Relaxed structures: NiAs2

The outermost plane of Ni on both faces of a (001) film of NiAs2 was replaced by Fe, Co or Pd. The film has 15 atoms in its cell. They relaxed, at the in-plane lattice that an earlier step gave it.

A (001) film of NiAs2, about 9 Å thick, relaxed in PBEsol (VASP):
15
Lattice="4.7335 0 0 0 5.7597 0 0 0 20.0536" pbc="T T F"
As 0.898 2.066 6.579
As 3.836 3.694 6.579
Ni 0 0 6.751
As 3.334 0.802 8.304
Ni 2.367 2.88 8.269
As 1.399 4.957 8.304
Ni 0 0 10.027
As 0.972 2.14 10.027
As 3.762 3.62 10.027
As 3.334 0.802 11.75
As 1.399 4.957 11.75
Ni 2.367 2.88 11.784
Ni 0 0 13.302
As 0.898 2.066 13.475
As 3.836 3.694 13.475

A (001) film of NiAs2, about 9 Å thick, with Fe for the outermost Ni, spin-polarized, relaxed in PBEsol (VASP):
15
Lattice="4.7335 0 0 0 5.7597 0 0 0 19.9271" pbc="T T F"
Fe 0 0 6.642
As 0.896 2.046 6.568
As 3.837 3.714 6.568
As 3.337 0.772 8.224
Ni 2.367 2.88 8.2
As 1.396 4.987 8.224
Ni 0 0 9.964
As 0.972 2.14 9.964
As 3.762 3.62 9.964
As 3.337 0.772 11.703
Ni 2.367 2.88 11.727
As 1.396 4.987 11.703
Fe 0 0 13.285
As 0.896 2.046 13.359
As 3.837 3.714 13.359

A (001) film of NiAs2, about 9 Å thick, with Co for the outermost Ni, relaxed in PBEsol (VASP):
15
Lattice="4.7335 0 0 0 5.7597 0 0 0 19.9271" pbc="T T F"
As 0.88 2.047 6.528
As 3.854 3.713 6.528
Co 0 0 6.68
As 3.349 0.776 8.225
Ni 2.367 2.88 8.18
As 1.385 4.983 8.225
Ni 0 0 9.964
As 0.977 2.144 9.964
As 3.756 3.615 9.964
As 3.349 0.776 11.702
Ni 2.367 2.88 11.747
As 1.385 4.983 11.702
Co 0 0 13.247
As 0.88 2.047 13.399
As 3.854 3.713 13.399

A (001) film of NiAs2, about 9 Å thick, with Pd for the outermost Ni, relaxed in PBEsol (VASP):
15
Lattice="4.7335 0 0 0 5.7597 0 0 0 19.9271" pbc="T T F"
As 1.026 2.209 6.347
As 3.708 3.551 6.347
Pd 0 0 6.44
As 3.326 0.79 8.239
Ni 2.367 2.88 8.216
As 1.408 4.97 8.239
Ni 0 0 9.964
As 0.974 2.135 9.964
As 3.76 3.624 9.964
As 3.326 0.79 11.688
Ni 2.367 2.88 11.711
As 1.408 4.97 11.688
Pd 0 0 13.487
As 1.026 2.209 13.58
As 3.708 3.551 13.58
